ZrTi2NbN4 (R3m)

The starting structure is that of TiN (Fm-3m), with 1/4 of the Ti replaced by Nb and 1/4 of the Ti replaced by Zr in one ordered arrangement.

How was it computed?
The geometry is from PBEsol (420 eV cutoff) under symmetry constraints. Values from the machine-learned potential MACE-MPA-0 follow a separate relaxation.

Computing times, on virtual CPUs of a shared Intel Xeon (Granite Rapids) server
Method | k-points | One run
PBEsol | 14×14×14 | 2.1 min on 2 CPUs
r2SCAN | 14×14×14 | 3.1 min on 1 CPU
MACE-MPA-0 | n/a | under 1 s on 1 CPU
One run is the wall time to compute the 8-atom cell from scratch, at fixed geometry with those k-points, plus any analysis of its bands, orbitals and charges, which differs between methods.

The density of states is a broadened average over interpolated bands, and can be 20% or more from the value at the Fermi level itself.

Where are the atoms?
The crystal is trigonal (R3m). Its primitive cell in POSCAR format:
ZrTi2NbN4
1.0
-3.0651 0 0
1.5326 -2.6545 0
1.5326 0.8848 10.0438
N Ti Zr Nb
4 2 1 1
Direct
0.2406 0.6203 0.861
0.7518 0.8759 0.6278
0.261 0.1305 0.3915
0.7459 0.373 0.1189
0.4981 0.249 0.7471
0.0052 0.5026 0.5078
0.5035 0.7518 0.2553
0.9938 0.9969 0.9907

What is known of its stability?
At 0 K, PBEsol finds no imaginary vibration at the zone centre.

What does the calculation predict?
Property | Method and value
Formation energy (eV/atom) | PBEsol gives −1.715, MACE-MPA-0 gives −1.547
Volume per atom (Å³) | PBEsol gives 10.22, MACE-MPA-0 gives 10.57
Bulk modulus (GPa) | PBEsol gives 297, MACE-MPA-0 gives 268
Density of states at E_F (states/eV per atom) | PBEsol gives 0.40
Shear modulus (GPa) | PBEsol gives 172, MACE-MPA-0 gives 127
Debye temperature from elasticity (K) | PBEsol gives 765, MACE-MPA-0 gives 665
Highest phonon at Γ (cm⁻¹) | PBEsol gives 575, MACE-MPA-0 gives 539

It has no band gap in PBEsol, and the states at the Fermi level are mainly Ti d and Nb d.